Relaxed structures: Sc7In

One point defect at a time was put into Sc7In: Sc vacancy (next to 12 Sc); Sc vacancy (next to 2 In and 10 Sc); In-on-Sc antisite (next to 2 In and 10 Sc). The perfect cell has 32 atoms. Its lattice was held, and the atoms relaxed.

Sc7In (Fm-3m), relaxed in PBEsol:
{"group": "Fm-3m", "cell": {"a": 9.044}, "sites": [["In", "4b", 0, 0, 0.5], ["Sc", "4a", 0, 0, 0], ["Sc", "24d", 0, 0.25, 0.25]]}

A neutral Sc vacancy (next to 12 Sc) in Sc7In (Fm-3m), 32-atom cell, relaxed in r2SCAN:
{"group": "Pm-3m", "cell": {"a": 9.186}, "sites": [["In", "1b", 0.5, 0.5, 0.5], ["In", "3d", 0, 0, 0.5], ["Sc", "3c", 0, 0.5, 0.5], ["Sc", "12i", 0, 0.2525, 0.2525], ["Sc", "12j", 0.2487, 0.2487, 0.5]]}

A neutral Sc vacancy (next to 12 Sc) in Sc7In (Fm-3m), 32-atom cell, relaxed in PBEsol:
{"group": "Pm-3m", "cell": {"a": 9.044}, "sites": [["In", "1b", 0.5, 0.5, 0.5], ["In", "3d", 0, 0, 0.5], ["Sc", "3c", 0, 0.5, 0.5], ["Sc", "12i", 0, 0.2521, 0.2521], ["Sc", "12j", 0.2485, 0.2485, 0.5]]}

A neutral Sc vacancy (next to 2 In and 10 Sc) in Sc7In (Fm-3m), 32-atom cell, relaxed in r2SCAN:
{"group": "Cmmm", "cell": {"a": 12.991, "b": 12.991, "c": 9.186}, "sites": [["In", "4g", 0.2455, 0, 0], ["In", "4j", 0, 0.2525, 0.5], ["Sc", "2a", 0, 0, 0], ["Sc", "2c", 0, 0.5, 0.5], ["Sc", "2d", 0, 0, 0.5], ["Sc", "4e", 0.25, 0.25, 0], ["Sc", "4f", 0.25, 0.25, 0.5], ["Sc", "4h", 0.2481, 0.5, 0.5], ["Sc", "4i", 0, 0.2464, 0], ["Sc", "16r", 0.125, 0.378, 0.2439], ["Sc", "16r", 0.1258, 0.1266, 0.2497]]}

A neutral Sc vacancy (next to 2 In and 10 Sc) in Sc7In (Fm-3m), 32-atom cell, relaxed in PBEsol:
{"group": "Cmmm", "cell": {"a": 12.79, "b": 12.79, "c": 9.044}, "sites": [["In", "4g", 0.2476, 0, 0], ["In", "4j", 0, 0.2517, 0.5], ["Sc", "2a", 0, 0, 0], ["Sc", "2c", 0, 0.5, 0.5], ["Sc", "2d", 0, 0, 0.5], ["Sc", "4e", 0.25, 0.25, 0], ["Sc", "4f", 0.25, 0.25, 0.5], ["Sc", "4h", 0.2484, 0.5, 0.5], ["Sc", "4i", 0, 0.2485, 0], ["Sc", "16r", 0.125, 0.3773, 0.2457], ["Sc", "16r", 0.1259, 0.1264, 0.249]]}

A neutral In-on-Sc antisite (next to 2 In and 10 Sc) in Sc7In (Fm-3m), 32-atom cell, relaxed in r2SCAN:
{"group": "Cmmm", "cell": {"a": 12.991, "b": 12.991, "c": 9.186}, "sites": [["In", "2b", 0, 0.5, 0], ["In", "4g", 0.2438, 0, 0], ["In", "4j", 0, 0.2528, 0.5], ["Sc", "2a", 0, 0, 0], ["Sc", "2c", 0, 0.5, 0.5], ["Sc", "2d", 0, 0, 0.5], ["Sc", "4e", 0.25, 0.25, 0], ["Sc", "4f", 0.25, 0.25, 0.5], ["Sc", "4h", 0.248, 0.5, 0.5], ["Sc", "4i", 0, 0.2492, 0], ["Sc", "16r", 0.1238, 0.3771, 0.2451], ["Sc", "16r", 0.1257, 0.1265, 0.2498]]}

A neutral In-on-Sc antisite (next to 2 In and 10 Sc) in Sc7In (Fm-3m), 32-atom cell, relaxed in PBEsol:
{"group": "Cmmm", "cell": {"a": 12.79, "b": 12.79, "c": 9.044}, "sites": [["In", "2b", 0, 0.5, 0], ["In", "4g", 0.2455, 0, 0], ["In", "4j", 0, 0.252, 0.5], ["Sc", "2a", 0, 0, 0], ["Sc", "2c", 0, 0.5, 0.5], ["Sc", "2d", 0, 0, 0.5], ["Sc", "4e", 0.25, 0.25, 0], ["Sc", "4f", 0.25, 0.25, 0.5], ["Sc", "4h", 0.2485, 0.5, 0.5], ["Sc", "4i", 0, 0.2493, 0], ["Sc", "16r", 0.1241, 0.3764, 0.2467], ["Sc", "16r", 0.1257, 0.1261, 0.2498]]}
